Computed properties of Pb3Mg3Se2Te4 (Cm)

Pb3Mg3Se2Te4 was derived from Cd3Hg3Se2Te4 (Cm; itself made from CdTe by substitution) by replacing Hg by Mg, then replacing Cd by Pb.

We optimised the atoms and lattice with plane-wave PBEsol in VASP, keeping the symmetry. We then ran the hybrid HSE06 (VASP) and r2SCAN (VASP) on the result.

Computing times, on virtual CPUs of a shared Intel Xeon server
Method | k-points | One run
PBEsol (VASP) | 6×6×3 | 3.1 min on 4 CPUs
r2SCAN (VASP) | 6×6×3 | 7.7 min on 6 CPUs
SCAN+rVV10 (VASP) | 6×6×3 | 8 min on 4 CPUs
HSE06 (VASP) | 3×3×2 | 5.5 min on 16 CPUs
HSE12s (VASP) | 3×3×2 | 6.1 min on 12 CPUs
One run is the wall time to compute the 12-atom cell from scratch, at fixed geometry with those k-points, plus any analysis of its bands, orbitals and charges, which differs between methods.

The cell's proportions changed by 32% as it relaxed. Spin-orbit coupling is left out of the properties listed below, though the crystal holds Pb and Te.

The crystal is monoclinic (Cm). Its primitive cell in extended XYZ format, in Å:
12
Lattice="0 -4.724 0 -7.7488 2.362 -0.8791 1.5907 0 -11.1683" pbc="T T T"
Se -0.849 -2.362 -8.119
Se -1.196 -2.362 -0.694
Pb -1.759 0 -2.287
Pb -0.102 0 -6.579
Pb -2.3 -2.362 -10.769
Te -5.107 0 -1.105
Te -3.207 0 -5.454
Te -6.764 -2.362 -4.497
Te -5.193 -2.362 -9.084
Mg -6.003 0 -10.488
Mg -5.505 0 -3.848
Mg -3.235 -2.362 -7.007

Property | Method and value
Band gap (eV) | PBEsol gives 1.18, HSE06 gives 1.75, r2SCAN gives 1.51
Formation energy (eV/atom) | PBEsol gives −0.562
Volume per atom (Å³) | PBEsol gives 34.62
Harmonic-mean electron mass (m_e) | PBEsol gives 0.641
Harmonic-mean hole mass (m_e) | PBEsol gives 0.43

In PBEsol the gap is indirect; the valence edge is mainly Te p and Se p. The machine-learned potential SevenNet-l3i5 has no result, as it relaxes the crystal to another structure.